Relaxed structures: SnSi5Ge6

In SnSi5Ge6, one Sn atom in 4 was replaced by Ga or Sb. All runs used one cell of 48 atoms, in which the atoms and the lattice relaxed.

SnSi5Ge6 (C2), relaxed in r2SCAN:
{"group": "C2", "cell": {"a": 12.599, "b": 5.637, "c": 7.965, "beta": 108.37}, "sites": [["Ge", "4c", 0.0014, 0.4006, 0.2645], ["Ge", "4c", 0.1674, 0.9119, 0.5822], ["Ge", "4c", 0.177, 0.9375, 0.0897], ["Si", "2b", 0, 0.6637, 0.5], ["Si", "4c", 0.1671, 0.1677, 0.8286], ["Si", "4c", 0.1684, 0.1662, 0.3392], ["Sn", "2a", 0, 0.6686, 0]]}

Ga substituting for Sn in SnSi5Ge6 (C2), 1 in 4, relaxed in r2SCAN:
{"group": "C2", "cell": {"a": 15.851, "b": 11.253, "c": 12.564, "beta": 108.34}, "sites": [["Ga", "2b", 0, 0.9151, 0.5], ["Ge", "4c", 0.0424, 0.7893, 0.6664], ["Ge", "4c", 0.0447, 0.5325, 0.1779], ["Ge", "4c", 0.0448, 0.0311, 0.1777], ["Ge", "4c", 0.0449, 0.281, 0.6769], ["Ge", "4c", 0.1247, 0.0429, 0.5015], ["Ge", "4c", 0.1321, 0.2999, 0.0018], ["Ge", "4c", 0.1321, 0.8004, 0.0003], ["Ge", "4c", 0.1336, 0.5506, 0.5015], ["Ge", "4c", 0.2084, 0.044, 0.832], ["Ge", "4c", 0.2084, 0.5449, 0.8319], ["Ge", "4c", 0.2089, 0.2931, 0.3336], ["Ge", "4c", 0.2093, 0.7931, 0.3331], ["Si", "4c", 0.0843, 0.6682, 0.3338], ["Si", "4c", 0.0851, 0.9148, 0.83], ["Si", "4c", 0.0857, 0.4163, 0.8329], ["Si", "4c", 0.0859, 0.164, 0.3354], ["Si", "4c", 0.1678, 0.6687, 0.6678], ["Si", "4c", 0.1688, 0.1646, 0.6662], ["Si", "4c", 0.1695, 0.417, 0.1695], ["Si", "4c", 0.17, 0.9168, 0.1687], ["Si", "4c", 0.2478, 0.9178, 0.4997], ["Si", "4c", 0.2499, 0.668, 0.0001], ["Sn", "2a", 0, 0.1647, 0], ["Sn", "2a", 0, 0.6659, 0], ["Sn", "2b", 0, 0.4159, 0.5]]}

Ga substituting for Sn in SnSi5Ge6 (C2), 1 in 4, relaxed in PBEsol:
{"group": "C2", "cell": {"a": 15.826, "b": 11.239, "c": 12.55, "beta": 108.33}, "sites": [["Ga", "2b", 0, 0.9152, 0.5], ["Ge", "4c", 0.0423, 0.7894, 0.6662], ["Ge", "4c", 0.0448, 0.0309, 0.1779], ["Ge", "4c", 0.0448, 0.5322, 0.1781], ["Ge", "4c", 0.045, 0.2808, 0.677], ["Ge", "4c", 0.1246, 0.0428, 0.5014], ["Ge", "4c", 0.1322, 0.3, 0.0018], ["Ge", "4c", 0.1322, 0.8005, 0.0003], ["Ge", "4c", 0.1337, 0.5507, 0.5014], ["Ge", "4c", 0.2084, 0.0442, 0.832], ["Ge", "4c", 0.2085, 0.5451, 0.832], ["Ge", "4c", 0.2089, 0.2932, 0.3337], ["Ge", "4c", 0.2093, 0.7933, 0.3331], ["Si", "4c", 0.0843, 0.6683, 0.3337], ["Si", "4c", 0.0852, 0.9147, 0.8299], ["Si", "4c", 0.0858, 0.4164, 0.8329], ["Si", "4c", 0.0861, 0.1641, 0.3355], ["Si", "4c", 0.1679, 0.6687, 0.6678], ["Si", "4c", 0.1689, 0.1646, 0.666], ["Si", "4c", 0.1697, 0.417, 0.1695], ["Si", "4c", 0.17, 0.9168, 0.1687], ["Si", "4c", 0.2478, 0.9177, 0.4997], ["Si", "4c", 0.2499, 0.6678, 0.0001], ["Sn", "2a", 0, 0.1644, 0], ["Sn", "2a", 0, 0.6657, 0], ["Sn", "2b", 0, 0.4159, 0.5]]}

Sb substituting for Sn in SnSi5Ge6 (C2), 1 in 4, relaxed in r2SCAN:
{"group": "C2", "cell": {"a": 15.938, "b": 11.263, "c": 12.613, "beta": 108.41}, "sites": [["Ge", "4c", 0.0443, 0.5318, 0.1768], ["Ge", "4c", 0.045, 0.2817, 0.6775], ["Ge", "4c", 0.045, 0.031, 0.1766], ["Ge", "4c", 0.0458, 0.7787, 0.6804], ["Ge", "4c", 0.1321, 0.2999, 0.0013], ["Ge", "4c", 0.1323, 0.7997, 0.0009], ["Ge", "4c", 0.1328, 0.5497, 0.5012], ["Ge", "4c", 0.1349, 0.052, 0.5013], ["Ge", "4c", 0.2083, 0.2936, 0.3323], ["Ge", "4c", 0.2084, 0.5445, 0.8326], ["Ge", "4c", 0.2093, 0.7934, 0.3322], ["Ge", "4c", 0.2094, 0.0441, 0.8333], ["Sb", "2b", 0, 0.9157, 0.5], ["Si", "4c", 0.0847, 0.1664, 0.3315], ["Si", "4c", 0.0858, 0.4164, 0.8332], ["Si", "4c", 0.086, 0.9176, 0.8335], ["Si", "4c", 0.0868, 0.6659, 0.3333], ["Si", "4c", 0.1691, 0.4171, 0.1684], ["Si", "4c", 0.1693, 0.1669, 0.6699], ["Si", "4c", 0.17, 0.917, 0.1682], ["Si", "4c", 0.1706, 0.6665, 0.6679], ["Si", "4c", 0.2496, 0.4158, 0.5001], ["Si", "4c", 0.25, 0.1686, 0.0004], ["Sn", "2a", 0, 0.166, 0], ["Sn", "2a", 0, 0.6661, 0], ["Sn", "2b", 0, 0.4156, 0.5]]}

Sb substituting for Sn in SnSi5Ge6 (C2), 1 in 4, relaxed in PBEsol:
{"group": "C2", "cell": {"a": 15.912, "b": 11.243, "c": 12.609, "beta": 108.5}, "sites": [["Ge", "4c", 0.0443, 0.5317, 0.177], ["Ge", "4c", 0.045, 0.2815, 0.6776], ["Ge", "4c", 0.0451, 0.0306, 0.1768], ["Ge", "4c", 0.0459, 0.7784, 0.6807], ["Ge", "4c", 0.1322, 0.3, 0.0011], ["Ge", "4c", 0.1323, 0.7998, 0.0006], ["Ge", "4c", 0.133, 0.5497, 0.501], ["Ge", "4c", 0.1352, 0.0521, 0.5011], ["Ge", "4c", 0.2083, 0.2938, 0.3323], ["Ge", "4c", 0.2083, 0.5449, 0.8326], ["Ge", "4c", 0.2094, 0.7935, 0.3322], ["Ge", "4c", 0.2095, 0.0443, 0.8335], ["Sb", "2b", 0, 0.9156, 0.5], ["Si", "4c", 0.0848, 0.1665, 0.3313], ["Si", "4c", 0.0859, 0.4166, 0.8331], ["Si", "4c", 0.0861, 0.9178, 0.8334], ["Si", "4c", 0.0869, 0.6661, 0.3332], ["Si", "4c", 0.1692, 0.417, 0.1682], ["Si", "4c", 0.1693, 0.1667, 0.6698], ["Si", "4c", 0.1703, 0.917, 0.1681], ["Si", "4c", 0.1707, 0.6665, 0.6677], ["Si", "4c", 0.2496, 0.4154, 0.5001], ["Si", "4c", 0.25, 0.6684, 0.9996], ["Sn", "2a", 0, 0.1657, 0], ["Sn", "2a", 0, 0.666, 0], ["Sn", "2b", 0, 0.4156, 0.5]]}
